B6AlP5As2 (R3m)

This crystal was built from In6AlP5As2 (R3m; itself made from InP by substitution) by replacing In by B.

How was it computed?
The DFT code relaxed the cell in r2SCAN, with the DFT code's soft PAW datasets, plane waves to 500 eV, Gaussian smearing of 0.1 eV. A copy was also relaxed with PBEsol and the machine-learned potential PET-OMat-S.

Computing times, on virtual CPUs of a shared AMD EPYC server
Method | k-points | One run
r2SCAN | 11×11×11 | 2.6 min on 2 CPUs
PBEsol | 11×11×11 | 2.2 min on 1 CPU
HSE12 | 6×6×6 | 87 s on 6 CPUs
HSE06 | 10×10×10 | 1.8 min on 16 CPUs
PET-OMat-S | n/a | 1 s on 1 CPU
One run is the wall time to compute the 14-atom cell from scratch, at fixed geometry with those k-points, plus any analysis of its bands, orbitals and charges, which differs between methods.

The formation energy's elemental references include orthorhombic P. The density of states is a broadened average over interpolated bands, and can be 20% or more from the value at the Fermi level itself.

What does the calculation predict?
Property | r2SCAN | PBEsol | PET-OMat-S
Formation energy (eV/atom) | −0.263 | −0.221 | −0.210
Volume per atom (Å³) | 13.20 | 12.97 | 13.33
Bulk modulus (GPa) | n/a | 138 | 126
Density of states within 0.4 eV of E_F (states/eV per atom) | 0.12 | 0.15 | n/a
Highest phonon at Γ (cm⁻¹) | n/a | 782 | 774

It has no band gap in r2SCAN. It has none in HSE06 either.

What is known of its stability?
At 0 K, PET-OMat-S finds no imaginary vibration in a supercell of 56 atoms.

Where are the atoms?
Trigonal, R3m (No. 160, hexagonal axes), with a = 3.298 Å, c = 58.865 Å
Al 3a (0, 0, 0.7111)
P 3a (0, 0, 0.9597), 3a (0, 0, 0.2487), 3a (0, 0, 0.8240), 3a (0, 0, 0.1129), 3a (0, 0, 0.6709)
As 3a (0, 0, 0.5360), 3a (0, 0, 0.4004)
B 3a (0, 0, 0.9932), 3a (0, 0, 0.2822), 3a (0, 0, 0.5714), 3a (0, 0, 0.8572), 3a (0, 0, 0.1464), 3a (0, 0, 0.4359)